Triclinic La2FeCoO6 from first principles

The starting structure is that of LaCoO3 (C2/c), with half of the Co replaced by Fe in one ordered arrangement.

Method
The geometry is from PBEsol (VASP, 520 eV cutoff) under symmetry constraints. Single-point runs followed with local-orbital PBE+U (SIESTA; U = 3 eV on Co 3d, U = 4 eV on Fe 3d). Values from the machine-learned potential MACE-MPA-0 follow a separate relaxation.

Computing times, on virtual CPUs of a shared server
Method | k-points | One run
PBEsol (VASP) | 6×6×6 | not given
PBE+U (SIESTA) | 6×6×6 | 12 min on 4 CPUs
MACE-MPA-0 | n/a | under 1 s on 1 CPU
One run is the wall time to compute the 10-atom cell from scratch, at fixed geometry with those k-points, plus any analysis of its bands, orbitals and charges, which differs between methods.

The relaxed crystal lies within 0.1 Å of the higher symmetry C2/m. In a test of crystals so near a higher symmetry, about one in twenty had stopped over 1 meV per atom short of its minimum. The spins were started parallel, and another order may lie lower.

Structure
The crystal is triclinic (P-1). Its primitive cell in extended XYZ format, in Å:
10
Lattice="-5.3765 -0.0003 -0.0004 -2.6761 -0.0364 4.6881 -2.6759 4.4158 1.5214" pbc="T T T"
O -2.646 1.238 1.77
O -8.083 3.141 4.439
O -5.357 3.17 4.42
O -5.372 1.209 1.789
O -6.71 0.775 4.073
O -4.019 3.604 2.136
Fe -4.026 2.208 0.761
Co -1.338 -0.018 2.344
La -6.71 3.29 2.331
La -4.019 1.089 3.878

Stability
At 0 K, MACE-MPA-0 finds it unstable, with imaginary vibration in a supercell of 80 atoms (down to 73i cm⁻¹).

Properties
Band gap (eV): PBEsol gives 0.07, PBE+U gives 0.00
Formation energy (eV/atom): PBEsol gives −2.465
Spin moment per atom (μB): PBEsol gives 0.50, PBE+U gives 0.70
Volume per atom (Å³): PBEsol gives 11.16, MACE-MPA-0 gives 12.35

The PBEsol gap is so narrow that the bands may be crossed or inverted. In Quantum ESPRESSO, PBEsol gives a band gap of 0.22 eV. mBJ in the program VASP has no result, as it failed a test of convergence.

Experiment
A sample of this composition has been made, with a cell that fits R-3c (Haripriya et al., 2019).